Relaxed structures: BaFCl

Biaxial strain was applied to BaFCl in the (100) plane. Positive strain is tensile. The atoms and the rest of the lattice relaxed, so that the only stress is the imposed one.

BaFCl (P4/nmm), relaxed in PBEsol+D3 (GPAW):
{"group": "P4/nmm", "origin": 2, "cell": {"a": 4.322, "c": 7.177}, "sites": [["Ba", "2c", 0.25, 0.25, 0.793], ["Cl", "2c", 0.25, 0.25, 0.3539], ["F", "2a", 0.25, 0.75, 0]]}

BaFCl (P4/nmm), relaxed in AM05 (SIESTA):
{"group": "P4/nmm", "origin": 2, "cell": {"a": 4.408, "c": 7.237}, "sites": [["Ba", "2c", 0.25, 0.25, 0.7958], ["Cl", "2c", 0.25, 0.25, 0.352], ["F", "2a", 0.25, 0.75, 0]]}

BaFCl (P4/nmm), -0.5% biaxial strain in the (100) plane, relaxed in PBEsol (VASP):
{"group": "Pmmn", "origin": 2, "cell": {"a": 4.319, "b": 4.359, "c": 7.122}, "sites": [["Ba", "2b", 0.25, 0.75, 0.2058], ["Cl", "2b", 0.25, 0.75, 0.648], ["F", "2a", 0.25, 0.25, 0.0004]]}

BaFCl (P4/nmm), -0.5% biaxial strain in the (100) plane, relaxed in AM05 (SIESTA):
{"group": "Pmmn", "origin": 2, "cell": {"a": 4.386, "b": 4.425, "c": 7.202}, "sites": [["Ba", "2b", 0.25, 0.75, 0.2044], ["Cl", "2b", 0.25, 0.75, 0.6482], ["F", "2a", 0.25, 0.25, 0.0003]]}

BaFCl (P4/nmm), -1% biaxial strain in the (100) plane, relaxed in PBEsol (VASP):
{"group": "Pmmn", "origin": 2, "cell": {"a": 4.297, "b": 4.378, "c": 7.086}, "sites": [["Ba", "2b", 0.25, 0.75, 0.206], ["Cl", "2b", 0.25, 0.75, 0.6484], ["F", "2a", 0.25, 0.25, 0.0008]]}

BaFCl (P4/nmm), -1% biaxial strain in the (100) plane, relaxed in AM05 (SIESTA):
{"group": "Pmmn", "origin": 2, "cell": {"a": 4.364, "b": 4.443, "c": 7.166}, "sites": [["Ba", "2b", 0.25, 0.75, 0.2046], ["Cl", "2b", 0.25, 0.75, 0.6486], ["F", "2a", 0.25, 0.25, 0.0007]]}

BaFCl (P4/nmm), -1.5% biaxial strain in the (100) plane, relaxed in PBEsol (VASP):
{"group": "Pmmn", "origin": 2, "cell": {"a": 4.276, "b": 4.398, "c": 7.05}, "sites": [["Ba", "2b", 0.25, 0.75, 0.2063], ["Cl", "2b", 0.25, 0.75, 0.6488], ["F", "2a", 0.25, 0.25, 0.0012]]}

BaFCl (P4/nmm), -1.5% biaxial strain in the (100) plane, relaxed in PBEsol+D3 (GPAW):
{"group": "Pmmn", "origin": 2, "cell": {"a": 4.257, "b": 4.379, "c": 7.07}, "sites": [["Ba", "2b", 0.25, 0.75, 0.2076], ["Cl", "2b", 0.25, 0.75, 0.6474], ["F", "2a", 0.25, 0.25, 0.0018]]}

BaFCl (P4/nmm), -1.5% biaxial strain in the (100) plane, relaxed in AM05 (SIESTA):
{"group": "Pmmn", "origin": 2, "cell": {"a": 4.342, "b": 4.461, "c": 7.13}, "sites": [["Ba", "2b", 0.25, 0.75, 0.2049], ["Cl", "2b", 0.25, 0.75, 0.649], ["F", "2a", 0.25, 0.25, 0.001]]}

BaFCl (P4/nmm), -1.5% biaxial strain in the (100) plane, other dimensions held, relaxed in PBEsol (VASP):
{"group": "Pmmn", "origin": 2, "cell": {"a": 4.276, "b": 4.341, "c": 7.05}, "sites": [["Ba", "2b", 0.25, 0.75, 0.2071], ["Cl", "2b", 0.25, 0.75, 0.6481], ["F", "2a", 0.25, 0.25, 0.0008]]}

BaFCl (P4/nmm), -1.5% biaxial strain in the (100) plane, other dimensions held, relaxed in AM05 (SIESTA):
{"group": "Pmmn", "origin": 2, "cell": {"a": 4.342, "b": 4.408, "c": 7.13}, "sites": [["Ba", "2b", 0.25, 0.75, 0.2057], ["Cl", "2b", 0.25, 0.75, 0.6485], ["F", "2a", 0.25, 0.25, 0.0007]]}
